Relaxed structures: Ti3S4SeTe

Hydrostatic pressure was applied to Ti3S4SeTe. The atoms and the lattice relaxed at each pressure.

Ti3S4SeTe (P3m1), relaxed in LDA (SIESTA):
{"group": "P3m1", "cell": {"a": 3.396, "c": 17.051}, "sites": [["S", "1a", 0, 0, 0.2452], ["S", "1a", 0, 0, 0.9299], ["S", "1c", "2/3", "1/3", 0.0941], ["S", "1c", "2/3", "1/3", 0.4093], ["Se", "1a", 0, 0, 0.5638], ["Te", "1c", "2/3", "1/3", 0.7655], ["Ti", "1b", "1/3", "2/3", 0.0124], ["Ti", "1b", "1/3", "2/3", 0.3268], ["Ti", "1b", "1/3", "2/3", 0.6531]]}

Ti3S4SeTe (P3m1), at 2 GPa, relaxed in r2SCAN+D3(BJ) (VASP):
{"group": "P3m1", "cell": {"a": 3.441, "c": 17.321}, "sites": [["S", "1a", 0, 0, 0.248], ["S", "1a", 0, 0, 0.9319], ["S", "1c", "2/3", "1/3", 0.0919], ["S", "1c", "2/3", "1/3", 0.4079], ["Se", "1a", 0, 0, 0.5664], ["Te", "1c", "2/3", "1/3", 0.7617], ["Ti", "1b", "1/3", "2/3", 0.0124], ["Ti", "1b", "1/3", "2/3", 0.3275], ["Ti", "1b", "1/3", "2/3", 0.6524]]}

Ti3S4SeTe (P3m1), at 2 GPa, relaxed in rev-vdW-DF2 (VASP):
{"group": "P3m1", "cell": {"a": 3.421, "c": 17.262}, "sites": [["S", "1a", 0, 0, 0.2462], ["S", "1a", 0, 0, 0.9303], ["S", "1c", "2/3", "1/3", 0.0935], ["S", "1c", "2/3", "1/3", 0.4091], ["Se", "1a", 0, 0, 0.5643], ["Te", "1c", "2/3", "1/3", 0.7643], ["Ti", "1b", "1/3", "2/3", 0.0124], ["Ti", "1b", "1/3", "2/3", 0.3271], ["Ti", "1b", "1/3", "2/3", 0.6527]]}

Ti3S4SeTe (P3m1), at 2 GPa, relaxed in LDA (SIESTA):
{"group": "P3m1", "cell": {"a": 3.368, "c": 16.762}, "sites": [["S", "1a", 0, 0, 0.2432], ["S", "1a", 0, 0, 0.9282], ["S", "1c", "2/3", "1/3", 0.0959], ["S", "1c", "2/3", "1/3", 0.4107], ["Se", "1a", 0, 0, 0.562], ["Te", "1c", "2/3", "1/3", 0.7675], ["Ti", "1b", "1/3", "2/3", 0.0125], ["Ti", "1b", "1/3", "2/3", 0.3266], ["Ti", "1b", "1/3", "2/3", 0.6534]]}

Ti3S4SeTe (P3m1), at 4 GPa, relaxed in r2SCAN+D3(BJ) (VASP):
{"group": "P3m1", "cell": {"a": 3.413, "c": 17.001}, "sites": [["S", "1a", 0, 0, 0.2461], ["S", "1a", 0, 0, 0.93], ["S", "1c", "2/3", "1/3", 0.0936], ["S", "1c", "2/3", "1/3", 0.4094], ["Se", "1a", 0, 0, 0.5647], ["Te", "1c", "2/3", "1/3", 0.764], ["Ti", "1b", "1/3", "2/3", 0.0123], ["Ti", "1b", "1/3", "2/3", 0.3273], ["Ti", "1b", "1/3", "2/3", 0.6527]]}

Ti3S4SeTe (P3m1), at 4 GPa, relaxed in rev-vdW-DF2 (VASP):
{"group": "P3m1", "cell": {"a": 3.393, "c": 16.942}, "sites": [["S", "1a", 0, 0, 0.2441], ["S", "1a", 0, 0, 0.9283], ["S", "1c", "2/3", "1/3", 0.0951], ["S", "1c", "2/3", "1/3", 0.4106], ["Se", "1a", 0, 0, 0.5627], ["Te", "1c", "2/3", "1/3", 0.7667], ["Ti", "1b", "1/3", "2/3", 0.0123], ["Ti", "1b", "1/3", "2/3", 0.3269], ["Ti", "1b", "1/3", "2/3", 0.6532]]}

Ti3S4SeTe (P3m1), at 4 GPa, relaxed in LDA (SIESTA):
{"group": "P3m1", "cell": {"a": 3.342, "c": 16.561}, "sites": [["S", "1a", 0, 0, 0.2417], ["S", "1a", 0, 0, 0.927], ["S", "1c", "2/3", "1/3", 0.0972], ["S", "1c", "2/3", "1/3", 0.4117], ["Se", "1a", 0, 0, 0.5607], ["Te", "1c", "2/3", "1/3", 0.769], ["Ti", "1b", "1/3", "2/3", 0.0126], ["Ti", "1b", "1/3", "2/3", 0.3264], ["Ti", "1b", "1/3", "2/3", 0.6536]]}

Ti3S4SeTe (P3m1), at 8 GPa, relaxed in r2SCAN+D3(BJ) (VASP):
{"group": "P3m1", "cell": {"a": 3.365, "c": 16.55}, "sites": [["S", "1a", 0, 0, 0.2431], ["S", "1a", 0, 0, 0.927], ["S", "1c", "2/3", "1/3", 0.0959], ["S", "1c", "2/3", "1/3", 0.4117], ["Se", "1a", 0, 0, 0.5623], ["Te", "1c", "2/3", "1/3", 0.7674], ["Ti", "1b", "1/3", "2/3", 0.0121], ["Ti", "1b", "1/3", "2/3", 0.327], ["Ti", "1b", "1/3", "2/3", 0.6535]]}

Ti3S4SeTe (P3m1), at 8 GPa, relaxed in rev-vdW-DF2 (VASP):
{"group": "P3m1", "cell": {"a": 3.342, "c": 16.552}, "sites": [["S", "1a", 0, 0, 0.2415], ["S", "1a", 0, 0, 0.9257], ["S", "1c", "2/3", "1/3", 0.0974], ["S", "1c", "2/3", "1/3", 0.4128], ["Se", "1a", 0, 0, 0.5604], ["Te", "1c", "2/3", "1/3", 0.7696], ["Ti", "1b", "1/3", "2/3", 0.0122], ["Ti", "1b", "1/3", "2/3", 0.3267], ["Ti", "1b", "1/3", "2/3", 0.6538]]}

Ti3S4SeTe (P3m1), at 8 GPa, relaxed in LDA (SIESTA):
{"group": "P3m1", "cell": {"a": 3.297, "c": 16.286}, "sites": [["S", "1a", 0, 0, 0.2395], ["S", "1a", 0, 0, 0.9254], ["S", "1c", "2/3", "1/3", 0.0993], ["S", "1c", "2/3", "1/3", 0.4133], ["Se", "1a", 0, 0, 0.5588], ["Te", "1c", "2/3", "1/3", 0.7711], ["Ti", "1b", "1/3", "2/3", 0.0128], ["Ti", "1b", "1/3", "2/3", 0.3261], ["Ti", "1b", "1/3", "2/3", 0.6539]]}
